Relaxed structures: LaAgCuZn3

One point defect at a time was put into LaAgCuZn3: Cu vacancy; Zn vacancy; He interstitial. The perfect cell has 36 atoms. Its lattice was held, and the atoms relaxed.

LaAgCuZn3 (P-6m2), relaxed in PBEsol:
{"group": "P-6m2", "cell": {"a": 5.317, "c": 4.301}, "sites": [["Ag", "1c", "1/3", "2/3", 0], ["Cu", "1e", "2/3", "1/3", 0], ["La", "1a", 0, 0, 0], ["Zn", "3k", 0.5049, 0.0097, 0.5]]}

A neutral Cu vacancy in LaAgCuZn3 (P-6m2), 36-atom cell, relaxed in r2SCAN:
{"group": "P-62m", "cell": {"a": 9.31, "c": 8.66}, "sites": [["Ag", "3f", 0, 0.3422, 0], ["Ag", "3g", 0, 0.3369, 0.5], ["Cu", "1b", 0, 0, 0.5], ["Cu", "2c", "1/3", "2/3", 0], ["Cu", "2d", "1/3", "2/3", 0.5], ["La", "3f", 0, 0.677, 0], ["La", "3g", 0, 0.6667, 0.5], ["Zn", "6i", 0, 0.1623, 0.2514], ["Zn", "12l", 0.1736, 0.5046, 0.2491]]}

A neutral Cu vacancy in LaAgCuZn3 (P-6m2), 36-atom cell, relaxed in PBEsol:
{"group": "P-62m", "cell": {"a": 9.21, "c": 8.603}, "sites": [["Ag", "3f", 0, 0.6577, 0], ["Ag", "3g", 0, 0.664, 0.5], ["Cu", "1b", 0, 0, 0.5], ["Cu", "2c", "1/3", "2/3", 0], ["Cu", "2d", "1/3", "2/3", 0.5], ["La", "3f", 0, 0.3235, 0], ["La", "3g", 0, 0.3334, 0.5], ["Zn", "6i", 0, 0.8375, 0.25], ["Zn", "12l", 0.1728, 0.6686, 0.2494]]}

A neutral Zn vacancy in LaAgCuZn3 (P-6m2), 36-atom cell, relaxed in r2SCAN:
{"group": "Amm2", "cell": {"a": 8.66, "b": 16.126, "c": 9.31}, "sites": [["Ag", "4c", 0.2413, 0, 0.3264], ["Ag", "8f", 0.2483, 0.1654, 0.8341], ["Cu", "4c", 0.2508, 0, 0.9951], ["Cu", "8f", 0.2485, 0.1676, 0.4999], ["La", "4c", 0.2555, 0, 0.663], ["La", "8f", 0.2527, 0.1672, 0.1673], ["Zn", "2b", 0.5, 0, 0.1617], ["Zn", "4d", 0, 0.0778, 0.9254], ["Zn", "4d", 0, 0.0842, 0.4286], ["Zn", "4d", 0, 0.1691, 0.663], ["Zn", "4d", 0, 0.2473, 0.4184], ["Zn", "4e", 0.5, 0.0817, 0.9192], ["Zn", "4e", 0.5, 0.0857, 0.418], ["Zn", "4e", 0.5, 0.1669, 0.6602], ["Zn", "4e", 0.5, 0.2472, 0.4182]]}

A neutral Zn vacancy in LaAgCuZn3 (P-6m2), 36-atom cell, relaxed in PBEsol:
{"group": "Amm2", "cell": {"a": 8.603, "b": 15.952, "c": 9.21}, "sites": [["Ag", "4c", 0.2421, 0, 0.3255], ["Ag", "8f", 0.2482, 0.1653, 0.8342], ["Cu", "4c", 0.2509, 0, 0.9966], ["Cu", "8f", 0.2485, 0.1673, 0.4998], ["La", "4c", 0.2546, 0, 0.6632], ["La", "8f", 0.2526, 0.1675, 0.1673], ["Zn", "2b", 0.5, 0, 0.1619], ["Zn", "4d", 0, 0.0783, 0.9281], ["Zn", "4d", 0, 0.0839, 0.4252], ["Zn", "4d", 0, 0.1683, 0.6631], ["Zn", "4d", 0, 0.2476, 0.4184], ["Zn", "4e", 0.5, 0.0818, 0.9187], ["Zn", "4e", 0.5, 0.0853, 0.418], ["Zn", "4e", 0.5, 0.1669, 0.6609], ["Zn", "4e", 0.5, 0.2474, 0.4179]]}

A neutral He interstitial in LaAgCuZn3 (P-6m2), 36-atom cell, relaxed in r2SCAN:
{"group": "Amm2", "cell": {"a": 8.66, "b": 16.126, "c": 9.31}, "sites": [["Ag", "4c", 0.2467, 0, 0.3377], ["Ag", "8f", 0.247, 0.164, 0.8291], ["Cu", "4c", 0.2476, 0, 0.9966], ["Cu", "8f", 0.2475, 0.1656, 0.4996], ["He", "2a", 0, 0, 0.6613], ["La", "4c", 0.2745, 0, 0.6654], ["La", "8f", 0.2572, 0.1666, 0.1652], ["Zn", "2a", 0, 0, 0.1672], ["Zn", "2b", 0.5, 0, 0.1622], ["Zn", "4d", 0, 0.085, 0.9399], ["Zn", "4d", 0, 0.0954, 0.399], ["Zn", "4d", 0, 0.1803, 0.6555], ["Zn", "4d", 0, 0.2487, 0.9145], ["Zn", "4e", 0.5, 0.0809, 0.9202], ["Zn", "4e", 0.5, 0.087, 0.4164], ["Zn", "4e", 0.5, 0.1679, 0.6591], ["Zn", "4e", 0.5, 0.2485, 0.4169]]}

A neutral He interstitial in LaAgCuZn3 (P-6m2), 36-atom cell, relaxed in PBEsol:
{"group": "Amm2", "cell": {"a": 8.603, "b": 15.952, "c": 9.21}, "sites": [["Ag", "4c", 0.2468, 0, 0.3382], ["Ag", "8f", 0.2484, 0.1651, 0.8305], ["Cu", "4c", 0.2489, 0, 0.9986], ["Cu", "8f", 0.2481, 0.1657, 0.5], ["He", "2a", 0, 0, 0.6424], ["La", "4c", 0.2696, 0, 0.6675], ["La", "8f", 0.2555, 0.1665, 0.1657], ["Zn", "2a", 0, 0, 0.1649], ["Zn", "2b", 0.5, 0, 0.1635], ["Zn", "4d", 0, 0.0835, 0.9322], ["Zn", "4d", 0, 0.0954, 0.3974], ["Zn", "4d", 0, 0.1779, 0.6586], ["Zn", "4d", 0, 0.2484, 0.9178], ["Zn", "4e", 0.5, 0.081, 0.9201], ["Zn", "4e", 0.5, 0.0864, 0.4173], ["Zn", "4e", 0.5, 0.1674, 0.6606], ["Zn", "4e", 0.5, 0.2484, 0.4182]]}
